Relaxed structures: GaAl3N2As2

One point defect at a time was put into GaAl3N2As2: N vacancy (next to 4 Al); As-on-Ga antisite; As vacancy (next to 4 Al). The perfect cell has 32 atoms. Its lattice was held, and the atoms relaxed.

A neutral N vacancy (next to 4 Al) in GaAl3N2As2 (P3m1), 32-atom cell, relaxed in r2SCAN (VASP):
{"group": "P3m1", "cell": {"a": 7.114, "c": 11.856}, "sites": [["Al", "1a", 0, 0, 0.0247], ["Al", "1a", 0, 0, 0.5771], ["Al", "1c", "2/3", "1/3", 0.7246], ["Al", "3d", 0.0016, 0.5008, 0.0271], ["Al", "3d", 0.0042, 0.5021, 0.526], ["Al", "3d", 0.1812, 0.3623, 0.7214], ["As", "1c", "2/3", "1/3", 0.4371], ["As", "1c", "2/3", "1/3", 0.9311], ["As", "3d", 0.1565, 0.313, 0.4415], ["As", "3d", 0.1668, 0.3337, 0.9282], ["Ga", "1c", "2/3", "1/3", 0.2304], ["Ga", "3d", 0.1654, 0.3307, 0.2332], ["N", "1a", 0, 0, 0.1823], ["N", "3d", 0.0057, 0.5029, 0.685], ["N", "3d", 0.5005, 0.0009, 0.1856]]}

A neutral N vacancy (next to 4 Al) in GaAl3N2As2 (P3m1), 32-atom cell, relaxed in PBEsol (VASP):
{"group": "P3m1", "cell": {"a": 7.081, "c": 11.936}, "sites": [["Al", "1a", 0, 0, 0.0257], ["Al", "1a", 0, 0, 0.5813], ["Al", "1c", "2/3", "1/3", 0.7233], ["Al", "3d", 0.0014, 0.5007, 0.0283], ["Al", "3d", 0.0053, 0.5026, 0.5269], ["Al", "3d", 0.18, 0.3599, 0.7209], ["As", "1c", "2/3", "1/3", 0.4356], ["As", "1c", "2/3", "1/3", 0.9301], ["As", "3d", 0.1543, 0.3086, 0.4401], ["As", "3d", 0.167, 0.3341, 0.9272], ["Ga", "1c", "2/3", "1/3", 0.2298], ["Ga", "3d", 0.1655, 0.331, 0.2322], ["N", "1a", 0, 0, 0.1829], ["N", "3d", 0.0039, 0.5019, 0.6854], ["N", "3d", 0.5005, 0.001, 0.1865]]}

A neutral As-on-Ga antisite in GaAl3N2As2 (P3m1), 32-atom cell, relaxed in r2SCAN (VASP) (doubtful: the result may have an error that comes from the set-up or the analysis):
{"group": "P3m1", "cell": {"a": 7.114, "c": 11.856}, "sites": [["Al", "1a", 0, 0, 0.7325], ["Al", "1b", "1/3", "2/3", 0.0292], ["Al", "1b", "1/3", "2/3", 0.529], ["Al", "3d", 0.0024, 0.5012, 0.7267], ["Al", "3d", 0.3321, 0.166, 0.529], ["Al", "3d", 0.3433, 0.1716, 0.0267], ["As", "1a", 0, 0, 0.223], ["As", "1a", 0, 0, 0.4316], ["As", "1a", 0, 0, 0.9412], ["As", "3d", 0, 0.5, 0.4391], ["As", "3d", 0.0038, 0.5019, 0.9309], ["Ga", "3d", 0.5033, 0.0066, 0.2341], ["N", "1b", "1/3", "2/3", 0.1875], ["N", "1b", "1/3", "2/3", 0.6876], ["N", "3d", 0.3292, 0.1646, 0.688], ["N", "3d", 0.3637, 0.1819, 0.1849]]}

A neutral As-on-Ga antisite in GaAl3N2As2 (P3m1), 32-atom cell, relaxed in PBEsol (VASP) (doubtful: the result may have an error that comes from the set-up or the analysis):
{"group": "P3m1", "cell": {"a": 7.081, "c": 11.936}, "sites": [["Al", "1a", 0, 0, 0.032], ["Al", "1a", 0, 0, 0.5299], ["Al", "1c", "2/3", "1/3", 0.7316], ["Al", "3d", 0.0122, 0.5061, 0.0286], ["Al", "3d", 0.1659, 0.3318, 0.7246], ["Al", "3d", 0.5022, 0.0044, 0.5304], ["As", "1c", "2/3", "1/3", 0.2194], ["As", "1c", "2/3", "1/3", 0.4275], ["As", "1c", "2/3", "1/3", 0.9412], ["As", "3d", 0.164, 0.3281, 0.9292], ["As", "3d", 0.1672, 0.3345, 0.4386], ["Ga", "3d", 0.1695, 0.339, 0.2341], ["N", "1a", 0, 0, 0.1894], ["N", "1a", 0, 0, 0.688], ["N", "3d", 0.0303, 0.5151, 0.1859], ["N", "3d", 0.5022, 0.0044, 0.689]]}

A neutral As vacancy (next to 4 Al) in GaAl3N2As2 (P3m1), 32-atom cell, relaxed in r2SCAN (VASP):
{"group": "P3m1", "cell": {"a": 7.114, "c": 11.856}, "sites": [["Al", "1a", 0, 0, 0.0249], ["Al", "1a", 0, 0, 0.5303], ["Al", "1c", "2/3", "1/3", 0.6903], ["Al", "3d", 0.0118, 0.5059, 0.5293], ["Al", "3d", 0.1643, 0.3286, 0.7316], ["Al", "3d", 0.5204, 0.0408, 0.0282], ["As", "1c", "2/3", "1/3", 0.4496], ["As", "3d", 0.1651, 0.3302, 0.4357], ["As", "3d", 0.17, 0.34, 0.9371], ["Ga", "1c", "2/3", "1/3", 0.237], ["Ga", "3d", 0.1666, 0.3333, 0.2286], ["N", "1a", 0, 0, 0.1841], ["N", "1a", 0, 0, 0.6895], ["N", "3d", 0.5014, 0.0029, 0.6899], ["N", "3d", 0.5024, 0.0048, 0.187]]}

A neutral As vacancy (next to 4 Al) in GaAl3N2As2 (P3m1), 32-atom cell, relaxed in PBEsol (VASP):
{"group": "P3m1", "cell": {"a": 7.081, "c": 11.936}, "sites": [["Al", "1a", 0, 0, 0.024], ["Al", "1a", 0, 0, 0.5319], ["Al", "1c", "2/3", "1/3", 0.7122], ["Al", "3d", 0.0077, 0.5038, 0.5327], ["Al", "3d", 0.1646, 0.3292, 0.7316], ["Al", "3d", 0.5242, 0.0484, 0.0267], ["As", "1c", "2/3", "1/3", 0.4428], ["As", "3d", 0.1659, 0.3317, 0.4335], ["As", "3d", 0.1713, 0.3426, 0.9361], ["Ga", "1c", "2/3", "1/3", 0.2343], ["Ga", "3d", 0.1671, 0.3343, 0.2247], ["N", "1a", 0, 0, 0.1834], ["N", "1a", 0, 0, 0.6902], ["N", "3d", 0.5017, 0.0033, 0.6925], ["N", "3d", 0.5021, 0.0043, 0.1854]]}
